Hf2GeS4Se2 (Cm)

Hf2GeS4Se2 was derived from Hf3S4Se2 (P31m; itself made from HfS2 by substitution) by replacing 33.3% of the Hf by Zr in an ordered pattern, then replacing Zr by Ge.

Structure relaxed by r2SCAN+D3(BJ) in a DFT program. Relaxed separately: the hybrid HSE06+D3(BJ) and rVV10.

Computing times, on virtual CPUs of a shared AMD EPYC server
Method | k-points | One run
r2SCAN+D3(BJ) | 5×5×5 | 2.3 min on 1 CPU
rVV10 | 5×5×5 | 82 s on 1 CPU
r2SCAN+rVV10 | 5×5×5 | 84 s on 1 CPU
DD-r2SCANH+SOC | 3×3×3 | 3.4 min on 6 CPUs
HSE06+D3(BJ) | 3×3×3 | 1.7 min on 1 CPU
One run is the wall time to compute the 9-atom cell from scratch, at fixed geometry with those k-points, plus any analysis of its bands, orbitals and charges, which differs between methods. One run of DD-r2SCANH+SOC leaves out the run for its permittivity. Semilocal runs correct the energies, forces and stresses of HSE06+D3(BJ) for a coarse k-mesh, and a single run's time leaves them out.

The formation energy's elemental references include the S8 molecule. HSE06+D3(BJ): In tests on layered crystals, this functional made a layer's own lattice about 1% too small, and put the layers about 3% too close. The HSE06+D3(BJ) k-mesh is coarse, which can put its gap about 0.05 eV off.

Property | Method and value
Band gap (eV) | r2SCAN+D3(BJ) gives 0.58, HSE06+D3(BJ) gives 0.85, rVV10 gives 0.16
Formation energy (eV/atom) | r2SCAN+D3(BJ) gives −1.213, HSE06+D3(BJ) gives −1.211, rVV10 gives −1.059
Volume per atom (Å³) | r2SCAN+D3(BJ) gives 23.31, HSE06+D3(BJ) gives 22.04, rVV10 gives 23.87
Bulk modulus (GPa) | HSE06+D3(BJ) gives 39

In r2SCAN+D3(BJ) the gap is indirect; the valence edge is mainly Se p and S p.

At 0 K, r2SCAN+D3(BJ) finds no imaginary vibration at the zone centre, though rVV10 finds it unstable, with imaginary vibration at the zone centre (down to 54i cm⁻¹).

The crystal is monoclinic (Cm). Its primitive cell in POSCAR format:
Hf2GeS4Se2
1.0
6.2835 -0.0627 -0.0223
-3.196 5.5356 0.0446
-0.0204 0.0354 6.0666
S Se Ge Hf
4 2 1 2
Direct
0 0.3168 0.7396
0 0.0089 0.2391
0.6953 0.6645 0.7735
0.3047 0.9692 0.7735
0.3272 0.6628 0.2443
0.6728 0.3356 0.2443
0 0.7032 0.0526
0.6764 0.0076 0.9665
0.3236 0.3313 0.9665